Crystal record: Li3NbO4 (Pnma)

This crystal was modelled from Li3VO4 (Pnma) by replacing V by Nb.

How was it computed?
Structure relaxed by r2SCAN in the program VASP. Also run on that structure: the hybrid HSE06 (Quantum ESPRESSO). Relaxed separately: PBEsol (VASP).

Computing times, on virtual CPUs of a shared Intel Xeon server
Method | k-points | One run
r2SCAN (VASP) | 2×4×4 | not given
PBEsol (VASP) | 2×4×4 | not given
TPSS (Quantum ESPRESSO) | 2×4×4 | 14 min on 16 CPUs
HSE06 (Quantum ESPRESSO) | 1×2×3 | 20 min on 16 CPUs
One run is the wall time to compute the 32-atom cell from scratch, at fixed geometry with those k-points, plus any analysis of its bands, orbitals and charges, which differs between methods.

Where are the atoms?
Orthorhombic, Pnma (No. 62), with a = 11.031 Å, b = 6.490 Å, c = 5.151 Å
Li 8d (0.1683, 0.005, 0.677), 4c (0.0862, 3/4, 0.317)
O 4c (0.4255, 1/4, 0.206), 4c (0.0822, 1/4, 0.815), 8d (0.1646, 0.017, 0.291)
Nb 4c (0.0837, 1/4, 0.177)

Li has 4 O at 1.94 to 2.01 Å; Nb has 4 O at 1.85 to 1.87 Å.

What does the calculation predict?
Property | Method and value
Band gap (eV) | r2SCAN gives 5.85, HSE06 gives 6.78, PBEsol gives 5.15
Formation energy (eV/atom) | r2SCAN gives −2.667, PBEsol gives −2.485
Volume per atom (Å³) | r2SCAN gives 11.52, PBEsol gives 11.56
Harmonic-mean electron mass (m_e) | PBEsol gives 0.743

In r2SCAN the gap is nearly direct; the valence edge is mainly O p; the conduction edge is mainly Nb d and O p. Local-orbital LDA in the program SIESTA has no result, as its relaxation didn't settle in 14 steps. mBJ in the program VASP has no result, as it failed a test of convergence.

What is known of its stability?
At 0 K, the machine-learned potential PET-OMat-S+D3(BJ) finds no imaginary vibration in a supercell of 64 atoms.